Crystal record: Sc2SeS2 (Fdd2)

Sc2SeS2 was derived from Sc2S3 (Fddd) by replacing 33.3% of the S by Se in an ordered pattern.

Method
PBEsol: plane-wave DFT (our DFT code), gave the structure
HSE06: hybrid DFT (VASP), at the PBEsol geometry
PET-MAD-S 1.6: machine-learned potential, relaxed for itself
r2SCAN: meta-GGA DFT (our DFT code), relaxed for itself

Computing times, on virtual CPUs of a shared AMD EPYC server
Method | k-points | One run
PBEsol (our DFT code) | 4×4×4 | 88 s on 1 CPU
r2SCAN (our DFT code) | 4×4×4 | 51 s on 2 CPUs
HSE06 (VASP) | 2×2×2 | not given
PET-MAD-S 1.6 | n/a | under 1 s on 1 CPU
One run is the wall time to compute the 20-atom cell from scratch, at fixed geometry with those k-points, plus any analysis of its bands, orbitals and charges, which differs between methods.

The formation energy's elemental references include the S8 molecule.

Properties
Property | PBEsol | HSE06 | PET-MAD-S 1.6 | r2SCAN
Band gap (eV) | 0.62 | 1.59 | n/a | 1.19
Formation energy (eV/atom) | −1.900 | n/a | −2.144 | −2.144
Volume per atom (Å³) | 21.36 | n/a | 22.27 | 22.26
Bulk modulus (GPa) | n/a | n/a | 54 | 58
Harmonic-mean hole mass (m_e) | n/a | n/a | n/a | 0.49
Shear modulus (GPa) | n/a | n/a | 40 | 39

In PBEsol the valence edge is mainly S p and Se p; the conduction edge is mainly Sc d.

Stability
At 0 K, PBEsol finds no imaginary vibration at the zone centre. Its PBEsol energy of mixing from Sc2S3 and Sc2Se3 in the Fddd structure is +6 meV/atom.

Structure
data_Sc2SeS2
_symmetry_space_group_name_H-M 'Fdd2'
_symmetry_Int_Tables_number 43
_cell_length_a 10.291
_cell_length_b 22.209
_cell_length_c 7.477
_cell_angle_alpha 90
_cell_angle_beta 90
_cell_angle_gamma 90
loop_
_atom_site_label
_atom_site_fract_x
_atom_site_fract_y
_atom_site_fract_z
S1 0 0 0.2679
S2 0 0 0.7415
Se1 0.0062 0.1656 0.2497
S3 0.0015 0.1703 0.7398
Sc1 0.0033 0.4174 0.0086
Sc2 0.2471 0.0013 0.2473

Sc has 4 S at 2.53 to 2.60 and 2 Se at 2.64 to 2.68 Å.